Relaxed structures: Sc3AlIn2N6

Films of Sc3AlIn2N6 with (100) faces were cut to different thicknesses. Each has the bulk's composition, and bare surfaces. Indices refer to the conventional cell of the ordered crystal (C2/m). On the tetragonal axes of the simpler crystal in which Al and In aren't told apart, (100) is of the type {112}. The in-plane lattice was held at the bulk's, and all atoms relaxed.

Sc3AlIn2N6 (C2/m), relaxed in LDA (GPAW):
{"group": "C2/m", "cell": {"a": 9.924, "b": 4.429, "c": 6.271, "beta": 108.73}, "sites": [["Al", "2a", 0, 0, 0], ["In", "4i", 0.1686, 0.5, 0.3294], ["N", "2b", 0, 0.5, 0], ["N", "2d", 0, 0.5, 0.5], ["N", "4i", 0.1545, 0, 0.844], ["N", "4i", 0.1589, 0, 0.3143], ["Sc", "2c", 0, 0, 0.5], ["Sc", "4i", 0.1638, 0.5, 0.8367]]}

The (100) surface of Sc3AlIn2N6 (C2/m), 4.7 Å film, relaxed in LDA (GPAW):
12
Lattice="4.4287 0 0 0 6.2707 0 0 0 16.1814" pbc="T T F"
In 2.214 1.565 6.4
N 0 1.464 6.641
Sc 2.214 4.767 6.731
N 0 4.798 6.786
Al 0 0.018 8.091
N 2.214 0.018 8.091
Sc 0 3.153 8.091
N 2.214 3.153 8.091
N 0 1.509 9.395
Sc 2.214 1.54 9.451
N 0 4.843 9.54
In 2.214 4.742 9.781

The (100) surface of Sc3AlIn2N6 (C2/m), 14.1 Å film, relaxed in LDA (GPAW):
36
Lattice="4.4287 0 0 0 6.2707 0 0 0 25.6075" pbc="T T F"
In 2.214 1.575 6.52
N 0 1.458 6.715
Sc 2.214 4.787 6.702
N 0 4.774 6.758
Sc 0 3.176 8.013
N 2.214 3.183 8.048
Al 0 6.253 8.038
N 2.214 0.027 8.073
N 0 1.472 9.571
N 0 4.81 9.641
Sc 2.214 1.583 9.654
In 2.214 4.77 9.725
In 0 3.136 11.208
Sc 0 0.068 11.256
N 2.214 0.147 11.347
N 2.214 3.079 11.298
N 0 1.613 12.804
Al 2.214 1.613 12.804
N 0 4.748 12.804
Sc 2.214 4.748 12.804
N 2.214 0.147 14.309
N 2.214 3.079 14.26
In 0 0.09 14.4
Sc 0 3.157 14.352
In 2.214 4.727 15.883
Sc 2.214 1.642 15.953
N 0 1.754 16.037
N 0 4.686 15.966
N 2.214 3.199 17.534
Sc 0 0.049 17.594
N 2.214 0.042 17.56
Al 0 3.243 17.569
N 0 4.723 18.85
N 0 1.768 18.892
Sc 2.214 4.71 18.906
In 2.214 1.651 19.087
